Computed properties of Mg2Pb2S3Se (Cmm2)

This crystal was modelled from Mg2Cd2S3Se (Amm2; itself made from CdS by substitution) by rearranging the S and Se atoms into a pattern of space group Cmm2, then replacing Cd by Pb.

How was it computed?
Structure relaxed by PBEsol in the program VASP. Relaxed separately: the hybrid HSE06 (VASP) and the machine-learned potential MACE-MPA-0.

Computing times, on virtual CPUs of a shared Intel Xeon server
Method | k-points | One run
PBEsol (VASP) | 5×5×5 | 91 s on 1 CPU
B1WC (VASP) | 3×3×3 | 1.7 min on 8 CPUs
HSE06 (VASP) | 3×3×3 | 1.8 min on 8 CPUs
MACE-MPA-0 | n/a | under 1 s on 1 CPU
One run is the wall time to compute the 8-atom cell from scratch, at fixed geometry with those k-points, plus any analysis of its bands, orbitals and charges, which differs between methods. Semilocal runs correct the energies, forces and stresses of B1WC (VASP) and HSE06 (VASP) for a coarse k-mesh, and a single run's time leaves them out.

A machine-learned potential finds that this structure, once disturbed, distorts and gains at least 88 meV per atom. Spin-orbit coupling is left out of the properties listed below, though the crystal holds Pb. The formation energy's elemental references include the S8 molecule. The HSE06 k-mesh is coarse, which can put its gap about 0.05 eV off.

Where are the atoms?
The crystal is orthorhombic (Cmm2). Its primitive cell in fractional coordinates:
a, b, c = 6.052, 6.052, 6.334 Å; α, β, γ = 90°, 90°, 92°
Mg 0.0027 0.4973 0.5116
Mg 0.514 0.986 0.5116
S 0.2584 0.7416 0.7149
S 0.7584 0.2416 0.7149
S 0.7584 0.7416 0.3205
Se 0.2584 0.2416 0.2866
Pb 0.9934 0.9766 0.9973
Pb 0.5234 0.5066 0.9973

What does the calculation predict?
Band gap (eV): PBEsol gives 0.65, HSE06 gives 1.40
Formation energy (eV/atom): PBEsol gives −0.775, HSE06 gives −0.872, MACE-MPA-0 gives −0.831
Volume per atom (Å³): PBEsol gives 28.98, HSE06 gives 29.51, MACE-MPA-0 gives 30.15
Harmonic-mean electron mass (m_e): PBEsol gives 0.455, HSE06 gives 0.461
Harmonic-mean hole mass (m_e): PBEsol gives 0.52, HSE06 gives 0.52

In PBEsol the gap is indirect; the valence edge is mainly S p and Pb s.

What is known of its stability?
At 0 K, PBEsol finds it unstable against strain.